Computed properties of KCoO2 (P63/mmc)

KCoO2 was derived from NaCoO2 (P63/mmc) by replacing Na by K.

We optimised the atoms and lattice with plane-wave PBEsol in VASP, keeping the symmetry. We then ran the hybrid HSE06 (VASP) on the result. For comparison we relaxed it with the machine-learned potential PET-OMat-S and r2SCAN (VASP).

Computing times, on virtual CPUs of a shared Intel Xeon server
Method | k-points | One run
PBEsol (VASP) | 9×9×2 | 36 s on 1 CPU
r2SCAN (VASP) | 9×9×2 | 3.2 min on 1 CPU
mBEEF (VASP) | 9×9×2 | 2.1 min on 2 CPUs
DSH (VASP) | 5×5×1 | 6.2 min on 2 CPUs
HSE06 (VASP) | 7×7×2 | 12 min on 16 CPUs
RPA@r2SCAN (VASP) | n/a | 34 min on 16 CPUs
HSE06+BSE (VASP) | 10×10×3 | 17 min on 16 CPUs
PET-OMat-S | n/a | under 1 s on 1 CPU
One run is the wall time to compute the 8-atom cell from scratch, at fixed geometry with those k-points, plus any analysis of its bands, orbitals and charges, which differs between methods. One run of DSH (VASP) leaves out the run for its permittivity. Semilocal runs correct the energies, forces and stresses of HSE06 (VASP) for a coarse k-mesh, and a single run's time leaves them out. The time of a method with +BSE in its name includes its semilocal bands and screening, but not the run whose gap it borrows. The RPA's time for a cell covers about twenty starts of its program, on the primitive cell and several k-meshes, which count as one run.

The properties listed below are for a state with no moment on Co. The HSE06 k-mesh is coarse, which can put its gap about 0.05 eV off.

data_KCoO2
_symmetry_space_group_name_H-M 'P63/mmc'
_symmetry_Int_Tables_number 194
_cell_length_a 2.966
_cell_length_b 2.966
_cell_length_c 11.389
_cell_angle_alpha 90
_cell_angle_beta 90
_cell_angle_gamma 120
loop_
_atom_site_label
_atom_site_fract_x
_atom_site_fract_y
_atom_site_fract_z
O1 0.6667 0.3333 0.0808
K1 0.3333 0.6667 0.25
Co1 0 0 0

K has 6 O at 2.58 Å; Co has 6 O at 1.94 Å.

Property | PBEsol | HSE06 | PET-OMat-S | r2SCAN
Band gap (eV) | 0.89 | 4.00 | n/a | 1.72
Formation energy (eV/atom) | −1.261 | n/a | n/a | −1.444
Volume per atom (Å³) | 10.84 | n/a | 11.39 | 11.02
Bulk modulus (GPa) | 144 | n/a | 122 | 148
Harmonic-mean electron mass (m_e) | 1.417 | 1.239 | n/a | 1.445
Harmonic-mean hole mass (m_e) | 4.98 | 2.56 | n/a | 4.31
Shear modulus (GPa) | 84 | n/a | 71 | 90
Debye temperature from elasticity (K) | 614 | n/a | 570 | 635

In PBEsol the gap is indirect; the valence edge is mainly Co d; the conduction edge is mainly Co d. The hybrid DSH in the program VASP disagrees on the band gap, giving 5.72 eV. Excitons were added by the Bethe-Salpeter equation (HSE06+BSE, in VASP), on r2SCAN bands moved rigidly to the gap of HSE06. In tests, such excitons' binding energies lay 10 to 90% above those of published calculations. The ions are held still. In a polar crystal their screening weakens the real binding, at times severalfold if it is well under 1 eV. HSE06's gap is often 1 to 3 eV too narrow in a wide-gap crystal, and about 1 eV in a thin film, which puts the excitons too low by as much, and an index up to 15% too high. In HSE06+BSE, the lowest direct exciton's binding energy is 1.77 eV and the lowest bright exciton's energy is 3.68 eV. The binding energy counts from the smallest direct gap, and that exciton is dark or weak.

A sample of this composition has been made, with a cell that fits P4/nmm (Jansen et al., 1975).

At 0 K, PBEsol finds no imaginary vibration at the zone centre. The RPA's numerical error is about 5 meV per atom in a crystal with a clear gap and 15 in one without, or at times three times that, so it doesn't resolve smaller differences. Its formation energies count from magnetic elements whose own energies can be 0.1 to 0.2 eV per atom off. In RPA@r2SCAN (VASP), at the PBEsol geometry and so with some strain energy, this crystal's formation energy from the elements is −1.359 eV/atom.